Crystal record: Sr2CdCr2O7 (C2/c)

The starting structure is that of Ba2ZnSi2O7 (C2/c), with Si replaced by Cr, Ba replaced by Sr, and Zn replaced by Cd.

Method
VASP relaxed the atoms and the lattice in PBE+U, with PBE PAW potentials (O, Cr_pv, Sr_sv, Cd), a 520 eV cutoff, Gaussian smearing of 0.05 eV, U = 3.7 eV on Cr d and 4×4×3 k-points along the computed cell's own vectors. r2SCAN was run once at that geometry, with no U, from the same starting spins. Its potential for Cr has the 3p shell in the core. The spins are collinear and spin–orbit coupling is left out, so no moment has an orbital part. An atom's moment is the part within a sphere round it, so the atoms' moments needn't add up to the cell's. In a test, such moments on V to Ni lay typically 0.2 to 0.4 μB from measured ordered moments. In a test, a search of spin orders like the one below ended with antiparallel spins for three in four known antiferromagnets, and with parallel ones for seven in eight ferromagnets.

Computing times, on virtual CPUs of a shared Intel Xeon server
Method | k-points | Work | Runs | Total CPU time
PBE+U (VASP) | 4×4×3 | 1 cell of 24 atoms, relaxed | 5 | 3 h
r2SCAN (VASP) | 4×4×3 | 1 cell of 24 atoms, fixed geometry | 1 | 98 min
A total includes any relaxation, mostly from another method's geometry, and further runs for band edges, spin states, other properties or references, whose cells and meshes can differ.

The PBE+U formation energy is against the pure elements, each relaxed by the same method but with no U on Cr. It includes the fitted corrections of Wang et al. (2021) that the Materials Project uses: −0.687 eV for each O and −1.999 eV for each Cr. In a test on known compounds, such values lay typically 0.05 eV per atom from measured enthalpies, and over 0.18 in one case of ten. It doesn't show whether the crystal is stable against other compounds.

Structure
The crystal is monoclinic (C2/c). Its 24-atom cell in fractional coordinates:
a, b, c = 6.962, 6.962, 9.013 Å; α, β, γ = 103.91°, 103.91°, 103.09°
O 0.5807 0.3179 0.4228
O 0.0938 0.3508 0.3188
O 0.8124 0.0815 0.9156
O 0.9185 0.1876 0.5844
O 0.6323 0.3677 0.75
O 0.9062 0.6492 0.6812
O 0.3677 0.6323 0.25
O 0.3508 0.0938 0.8188
O 0.3179 0.5807 0.9228
O 0.1876 0.9185 0.0844
O 0.4193 0.6821 0.5772
O 0.0815 0.8124 0.4156
O 0.6492 0.9062 0.1812
O 0.6821 0.4193 0.0772
Cr 0.6293 0.2181 0.8949
Cr 0.7819 0.3707 0.6051
Cr 0.3707 0.7819 0.1051
Cr 0.2181 0.6293 0.3949
Sr 0.7369 0.7904 0.4624
Sr 0.7904 0.7369 0.9624
Sr 0.2096 0.2631 0.0376
Sr 0.2631 0.2096 0.5376
Cd 0.2422 0.7578 0.75
Cd 0.7578 0.2422 0.25

Spin moments in μB, in the same order of atoms:
PBE+U: −0.02 0.00 −0.03 −0.03 −0.01 0.00 −0.01 0.00 −0.02 −0.03 −0.02 −0.03 0.00 −0.02 1.99 1.99 1.99 1.99 0.00 0.00 0.00 0.00 0.01 0.01
r2SCAN: 0.00 0.02 0.00 0.00 0.02 0.02 0.02 0.02 0.00 0.00 0.00 0.00 0.02 0.00 1.87 1.87 1.87 1.87 0.01 0.01 0.01 0.01 0.01 0.01

Results
Net spin moment of the 24-atom cell: PBE+U gives 8.00 μB, r2SCAN gives 7.97 μB
Formation energy: PBE+U gives −2.322 eV/atom
Volume: PBE+U gives 16.35 Å³ per atom

In PBE+U the state given has parallel spins, and a gap at the computed k-points. Its spins started with sizes of 4 μB on Cr. The crystal was first relaxed from a start with parallel spins, and two other patterns of signs were then tried at that geometry. The first state is the one given. The nearest other had antiparallel spins that cancel, and lay within 1 meV per atom of Cr of it, above or below. So small a difference leaves the true order open. The relaxation kept the symmetry of the atoms and their starting spins. Any distortions of under 0.02 Å were then averaged out.